Computed properties of MgZnBi (C2/m)

The starting structure is a calculated one from the Alexandria database (agm001043194).

Our DFT code relaxed the cell in rVV10, with our DFT code's soft PAW datasets, plane waves to 420 eV, Gaussian smearing of 0.1 eV. That geometry also served for the hybrid HSE06+D3(BJ) (our DFT code) and r2SCAN+D3(BJ) (VASP).

Computing times, on virtual CPUs of a shared AMD EPYC server
Method | k-points | One run
rVV10 (our DFT code) | 9×9×5 | 47 s on 1 CPU
r2SCAN+D3(BJ) (VASP) | 9×9×5 | not given
HSE06+D3(BJ) (our DFT code) | 9×9×5 | 75 s on 8 CPUs
One run is the wall time to compute the 6-atom cell from scratch, at fixed geometry with those k-points, plus any analysis of its bands, orbitals and charges, which differs between methods.

HSE06+D3(BJ) tends to make a metal's bands too wide and its moments too large, so a GGA is often nearer to measurement. The density of states is a broadened average over interpolated bands, and can be 20% or more from the value at the Fermi level itself. The geometry comes from the rVV10 functional, which tends to make lattice constants too large, by up to about 3%.

Property | Method and value
Formation energy (eV/atom) | rVV10 gives −0.020
Volume per atom (Å³) | rVV10 gives 25.22
Density of states at E_F (states/eV per atom) | rVV10 gives 0.28, HSE06+D3(BJ) gives 0.17, r2SCAN+D3(BJ) gives 0.20
Highest phonon at Γ (cm⁻¹) | rVV10 gives 210

It has no band gap in rVV10. It has none in HSE06+D3(BJ) either.

At 0 K, rVV10 finds almost no stiffness against one strain.

The crystal is monoclinic (C2/m). Its primitive cell in fractional coordinates:
a, b, c = 4.811, 4.811, 7.415 Å; α, β, γ = 91.49°, 91.49°, 61.93°
Mg 0.1701 0.1701 0.3899
Mg 0.8299 0.8299 0.6101
Zn 0.4955 0.4955 0.6686
Zn 0.5045 0.5045 0.3314
Bi 0.1678 0.1678 0.8208
Bi 0.8322 0.8322 0.1792